Relaxed structures: PdSe

Films of PdSe with (11-20) faces were cut to different thicknesses. Each has the bulk's composition, and bare surfaces. The in-plane lattice was held at the bulk's, and all atoms relaxed.

The (11-20) surface of PdSe (P63/mmc), 3.8 Å film, relaxed in r2SCAN (VASP):
8
Lattice="5.7935 0 0 0 6.637 0 0 0 14.9119" pbc="T T F"
Se 4.345 1.659 6.312
Se 1.448 4.978 6.312
Pd 0 0 7.456
Pd 2.897 0 7.456
Pd 0 3.318 7.456
Pd 2.897 3.318 7.456
Se 1.448 1.659 8.6
Se 4.345 4.978 8.6

The (11-20) surface of PdSe (P63/mmc), 5.7 Å film, relaxed in r2SCAN (VASP):
12
Lattice="5.7935 0 0 0 6.637 0 0 0 16.8237" pbc="T T F"
Se 4.345 1.256 6.545
Se 1.448 5.38 6.545
Pd 0 3.318 6.741
Pd 2.897 3.318 6.741
Pd 0 0 8.412
Pd 2.897 0 8.412
Se 1.448 2.084 8.412
Se 4.345 4.553 8.412
Pd 0 3.318 10.083
Pd 2.897 3.318 10.083
Se 4.345 1.256 10.279
Se 1.448 5.38 10.279

The (11-20) surface of PdSe (P63/mmc), 7.6 Å film, relaxed in r2SCAN (VASP):
16
Lattice="5.7935 0 0 0 6.637 0 0 0 18.7356" pbc="T T F"
Se 4.345 1.306 6.48
Se 1.448 5.331 6.48
Pd 0 3.318 6.858
Pd 2.897 3.318 6.858
Pd 0 0 8.306
Pd 2.897 0 8.306
Se 1.448 2.167 8.595
Se 4.345 4.47 8.595
Se 4.345 1.151 10.141
Se 1.448 5.485 10.141
Pd 0 3.318 10.43
Pd 2.897 3.318 10.43
Pd 0 0 11.878
Pd 2.897 0 11.878
Se 1.448 2.012 12.256
Se 4.345 4.625 12.256
